Relaxed structures: Ga3P2Sb

Films of Ga3P2Sb with (11-20) faces were cut to different thicknesses. Each has the bulk's composition, and bare surfaces. Indices refer to the conventional cell of the ordered crystal (P3m1). On the cubic axes of the simpler crystal in which P and Sb aren't told apart, (11-20) is of the type {110}. The in-plane lattice was held at the bulk's, and all atoms relaxed.

The (11-20) surface of Ga3P2Sb (P3m1), 4.0 Å film, relaxed in LDA (VASP):
12
Lattice="9.7593 0 0 0 6.8794 0 0 0 14.9863" pbc="T T F"
Sb 4.185 5.913 5.983
P 0.899 1.375 6.425
P 7.501 3.572 6.445
Ga 3.031 1.012 7.234
Ga 6.477 5.513 7.178
Ga 9.624 3.254 7.281
Ga 9.624 6.694 7.705
Ga 6.477 2.073 7.808
Ga 3.031 4.451 7.752
P 7.501 0.132 8.542
P 0.899 4.814 8.562
Sb 4.185 2.473 9.003

The (11-20) surface of Ga3P2Sb (P3m1), 6.0 Å film, relaxed in LDA (VASP):
18
Lattice="9.7593 0 0 0 6.8794 0 0 0 16.9726" pbc="T T F"
Sb 4.054 5.631 6.029
P 0.69 1.156 6.407
P 7.436 3.465 6.4
Ga 2.966 0.984 6.755
Ga 6.527 5.547 6.907
Ga 9.66 3.265 6.964
P 7.465 0.149 8.486
Ga 0.085 0.154 8.486
Sb 4.195 2.475 8.486
Ga 6.833 2.474 8.486
P 0.891 4.772 8.486
Ga 3.26 4.915 8.486
Ga 9.66 3.265 10.009
Ga 6.527 5.547 10.066
Ga 2.966 0.984 10.218
P 0.69 1.156 10.566
P 7.436 3.465 10.573
Sb 4.054 5.631 10.943

The (11-20) surface of Ga3P2Sb (P3m1), 7.9 Å film, relaxed in LDA (VASP):
24
Lattice="9.7593 0 0 0 6.8794 0 0 0 18.9589" pbc="T T F"
Sb 4.104 5.666 5.895
P 0.686 1.155 6.434
P 7.397 3.444 6.465
Ga 2.952 0.906 6.819
Ga 6.492 5.518 7.022
Ga 9.597 3.217 7.095
Ga 3.178 4.794 8.217
Ga 0.081 0.094 8.442
P 7.477 0.104 8.548
Sb 4.125 2.408 8.538
Ga 6.741 2.374 8.452
P 0.847 4.716 8.536
P 0.847 1.276 10.423
P 7.477 3.544 10.411
Sb 4.125 5.847 10.421
Ga 0.081 3.534 10.517
Ga 6.741 5.814 10.507
Ga 3.178 1.354 10.742
Ga 6.492 2.079 11.937
Ga 9.597 6.657 11.864
Ga 2.952 4.346 12.14
P 7.397 0.005 12.494
P 0.686 4.595 12.525
Sb 4.104 2.227 13.064
